Relaxed structures: HfSeTe

The amount of Sb in a sheet of HfSeTe was varied, by putting it in place of one Se atom in cells of 36, 21 and 12 atoms. In each cell the atoms and the in-plane lattice relaxed.

Sb substituting for Se in a sheet of HfSeTe, 8.33% Sb, relaxed in PBEsol (Quantum ESPRESSO):
36
Lattice="11.4022 6.5831 0 -11.4022 6.5831 0 0 0 16.3792" pbc="T T F"
Te 0.012 0.007 6.533
Te -5.699 3.297 6.492
Te -1.877 3.278 6.512
Te 1.9 3.278 6.533
Te 5.677 3.278 6.512
Te -7.613 6.59 6.533
Te -3.804 6.579 6.492
Te 0.005 6.582 6.492
Te 3.795 6.582 6.492
Te 7.605 6.579 6.492
Te -1.902 9.88 6.492
Te 1.9 9.902 6.512
Hf -3.793 2.189 8.349
Hf -1.892 5.482 8.349
Hf 5.692 5.482 8.349
Hf -3.809 8.772 8.349
Hf -0.001 8.787 8.349
Hf 3.802 8.787 8.349
Hf 0.012 2.188 8.427
Hf 3.789 2.188 8.427
Hf -9.502 5.5 8.427
Hf -5.701 5.486 8.369
Hf 1.9 5.486 8.369
Hf 9.501 5.486 8.369
Se -3.789 4.382 9.825
Se 7.59 4.382 9.825
Se -1.9 7.68 9.821
Se 1.9 7.693 9.825
Se 5.701 7.68 9.821
Se -7.569 4.369 9.851
Se -0.001 4.427 9.851
Se 3.802 4.427 9.851
Se -5.668 7.662 9.851
Se 9.468 7.662 9.851
Se -0.032 10.952 9.851
Sb 1.9 1.097 10.208

Sb substituting for Se in a sheet of HfSeTe, 14.3% Sb, relaxed in PBEsol (Quantum ESPRESSO):
21
Lattice="7.5848 6.5687 0 -9.481 3.2843 0 0 0 16.3792" pbc="T T F"
Te 0.005 0.005 6.499
Te -5.695 3.286 6.499
Te -1.88 3.272 6.488
Te 1.898 3.278 6.499
Te -3.811 6.561 6.488
Te 0.003 6.589 6.488
Te 3.792 6.569 6.477
Hf -1.896 5.474 8.34
Hf -3.783 2.191 8.357
Hf 0.008 2.183 8.397
Hf -5.699 5.47 8.397
Hf 1.89 5.481 8.357
Hf 5.685 5.465 8.357
Hf 0.002 8.769 8.397
Se -1.914 1.076 9.84
Se -3.768 4.367 9.836
Se -0.002 4.407 9.836
Se 3.785 4.403 9.84
Se -1.919 7.648 9.836
Se 1.921 7.658 9.84
Sb -7.585 4.379 10.181

Sb substituting for Se in a sheet of HfSeTe, 25% Sb, relaxed in PBEsol (Quantum ESPRESSO):
12
Lattice="7.5691 0 0 -3.7846 6.5551 0 0 0 16.3792" pbc="T T F"
Te 0.005 0.003 6.469
Te 3.779 0.003 6.469
Te -1.892 3.278 6.476
Te 1.892 3.272 6.469
Hf 0.001 2.185 8.361
Hf 3.784 2.185 8.361
Hf -1.892 5.463 8.361
Hf 1.892 5.463 8.353
Se 5.677 1.076 9.836
Se 0.014 4.378 9.836
Se 3.77 4.378 9.836
Sb 1.892 1.093 10.172
